Monoclinic Cd3HgSn2Si2P8 from first principles

This crystal was derived from Hg2SnSiP4 (I-4) by rearranging the Sn and Hg atoms into a pattern of space group Ama2, then replacing 75% of the Hg by Cd in an ordered pattern.

VASP relaxed the cell in r2SCAN, with PBE PAW potentials (Si, P, Cd, Sn_d, Hg), a 450 eV cutoff, Gaussian smearing of 0.02 eV. A copy was also relaxed with PBEsol (VASP) and the machine-learned potential PET-MAD-S 1.6.

Computing times, on virtual CPUs of a shared Intel Xeon server
Method | k-points | One run
r2SCAN (VASP) | 4×4×3 | 4.8 min on 2 CPUs
PBEsol (VASP) | 4×4×3 | 5.2 min on 1 CPU
PBE0 (VASP) | 2×2×2 | 2.6 min on 12 CPUs
HSE06 (VASP) | 2×2×2 | 2.6 min on 12 CPUs
PET-MAD-S 1.6 | n/a | under 1 s on 1 CPU
One run is the wall time to compute the 16-atom cell from scratch, at fixed geometry with those k-points, plus any analysis of its bands, orbitals and charges, which differs between methods.

The formation energy's elemental references include orthorhombic P.

The crystal is monoclinic (C2). Its primitive cell in POSCAR format:
Cd3HgSn2Si2P8
1.0
-2.8969 2.8976 5.5644
2.8969 -2.8976 5.5644
5.805 5.8063 0
Si P Sn Cd Hg
2 8 2 3 1
Direct
0.5149 0.9856 0.2488
0.9856 0.5149 0.7512
0.3758 0.8908 0.0239
0.8892 0.3786 0.5255
0.8439 0.8903 0.2515
0.3422 0.3898 0.7504
0.3786 0.8892 0.4745
0.8908 0.3758 0.9761
0.3898 0.3422 0.2496
0.8903 0.8439 0.7485
0.5098 0.5098 0
0.5087 0.5087 0.5
0.9936 0.9936 0.5
0.9898 0.5088 0.25
0.5088 0.9898 0.75
0.9883 0.9883 0

Method | Formation energy (eV/atom) | Volume per atom (Å³) | Bulk modulus (GPa)
r2SCAN | −0.132 | 23.40 | n/a
PBEsol | −0.072 | 23.05 | n/a
PET-MAD-S 1.6 | −0.149 | 23.38 | 67

It has no band gap in r2SCAN.

At 0 K, PET-MAD-S 1.6 finds no imaginary vibration in a supercell of 64 atoms.